InAl5P2BiAs3 (P1)

InAl5P2BiAs3 was derived from InAl5P2Sb4 (Cm; itself made from AlSb by substitution) by replacing Sb by Bi, then replacing 75% of the Bi by As in an ordered pattern.

PBEsol: plane-wave DFT (VASP), gave the structure
HSE06: hybrid DFT (VASP), at the PBEsol geometry

Computing times, on virtual CPUs of a shared Intel Xeon server
Method | k-points | One run
PBEsol (VASP) | 3×2×3 | 3.8 min on 2 CPUs
LMBJ (VASP) | 3×2×3 | 7.5 min on 2 CPUs
r2SCAN (VASP) | 3×2×3 | 6.7 min on 2 CPUs
M06-2X (VASP) | 2×1×2 | 13 min on 2 CPUs
HSE06 (VASP) | 2×1×2 | 9.9 min on 2 CPUs
One run is the wall time to compute the 24-atom cell from scratch, at fixed geometry with those k-points, plus any analysis of its bands, orbitals and charges, which differs between methods.

Spin-orbit coupling is left out of the properties listed below, though the crystal holds Bi. The formation energy's elemental references include orthorhombic P.

The crystal is triclinic (P1). Its primitive cell in POSCAR format:
InAl5P2BiAs3
1.0
-0.0023 -8.1769 -0.0015
8.897 2.0467 -0.0035
-1.8751 4.0894 7.9566
Al P In As Bi
10 4 2 6 2
Direct
0.9875 0.0011 0.9732
0.5015 0.0078 0.0002
0.2341 0.3077 0.8137
0.7478 0.3203 0.8365
0.9834 0.3437 0.3272
0.5229 0.3294 0.3461
0.2575 0.9886 0.5205
0.7491 0.9951 0.499
0.2436 0.685 0.1776
0.7751 0.6921 0.1746
0.4398 0.1604 0.7948
0.9264 0.1614 0.7775
0.4387 0.8421 0.4574
0.9416 0.8412 0.461
0.4962 0.6625 0.6615
0.0031 0.6669 0.6707
0.6928 0.8478 0.9614
0.1964 0.8478 0.9698
0.1771 0.4804 0.6184
0.6893 0.4818 0.6327
0.6913 0.1605 0.2922
0.9331 0.5075 0.1212
0.1826 0.1625 0.2917
0.4393 0.5064 0.121

Property | PBEsol | HSE06
Band gap (eV) | 0.92 | 1.62
Formation energy (eV/atom) | −0.305 | n/a
Volume per atom (Å³) | 24.11 | n/a

In PBEsol the gap is indirect; the valence edge is mainly As p and Bi p. M06-2X typically makes a semiconductor's gap 2.3 eV too wide. The hybrid M06-2X in the program VASP disagrees on the band gap, giving 3.49 eV.

Its PBEsol energy of mixing from InAl5P2Bi4 and InAl5P2As4 in the Cm structure is +10 meV/atom.